Hf2ZrCo (Cmc21)

This crystal was derived from Zr3Co (Cmcm) by replacing 66.7% of the Zr by Hf in an ordered pattern.

Structure relaxed by r2SCAN in our DFT code. Relaxed separately: the hybrid HSE06 (our DFT code), PBEsol (our DFT code) and the machine-learned potential SevenNet-l3i5.

Computing times, on virtual CPUs of a shared AMD EPYC server
Method | k-points | One run
r2SCAN (our DFT code) | 12×12×4 | 2.1 min on 2 CPUs
r2SCAN (VASP) | 12×12×4 | not given
PBEsol (our DFT code) | 12×12×4 | 2.8 min on 1 CPU
OFR2 (VASP) | 12×12×4 | not given
r2SCAN+rVV10 (our DFT code) | 12×12×4 | 81 s on 2 CPUs
HSE06 (our DFT code) | 10×10×3 | 2 min on 8 CPUs
HSE12s (our DFT code) | 10×10×3 | 2.6 min on 8 CPUs
SevenNet-l3i5 | n/a | under 1 s on 1 CPU
One run is the wall time to compute the 8-atom cell from scratch, at fixed geometry with those k-points, plus any analysis of its bands, orbitals and charges, which differs between methods.

The properties listed below are for a state with no moment on Co. HSE06 tends to make a metal's bands too wide and its moments too large, so a GGA is often nearer to measurement. The density of states is a broadened average over interpolated bands, and can be 20% or more from the value at the Fermi level itself. The k-mesh alone can make changes of about 3% in the density of states, so its trend here is hardly resolved.

The crystal is orthorhombic (Cmc21). Its primitive cell in extended XYZ format, in Å:
8
Lattice="1.5985 -5.3638 0 1.5985 5.3638 0 0 0 9.0007" pbc="T T T"
Co 1.598 2.94 2.25
Co 1.598 -2.94 6.751
Hf 1.598 -4.476 2.258
Hf 1.598 4.476 6.758
Hf 1.598 1.44 8.472
Hf 1.598 -1.44 3.971
Zr 1.598 -1.43 0.521
Zr 1.598 1.43 5.022

At 0 K, SevenNet-l3i5 finds no imaginary vibration in a supercell of 64 atoms. Its r2SCAN energy of mixing from Zr3Co and Hf3Co in the Cmcm structure is +5 meV/atom.

Property | Method and value
Formation energy (eV/atom) | r2SCAN gives −0.150, HSE06 gives −0.041, PBEsol gives −0.231, SevenNet-l3i5 gives −0.262
Volume per atom (Å³) | r2SCAN gives 19.29, HSE06 gives 19.53, PBEsol gives 18.62, SevenNet-l3i5 gives 19.47
Bulk modulus (GPa) | SevenNet-l3i5 gives 114
Density of states within 0.4 eV of E_F (states/eV per atom) | r2SCAN gives 1.12, HSE06 gives 0.84, PBEsol gives 1.13

It has no band gap in r2SCAN. It has none in HSE06 or HSE12s either.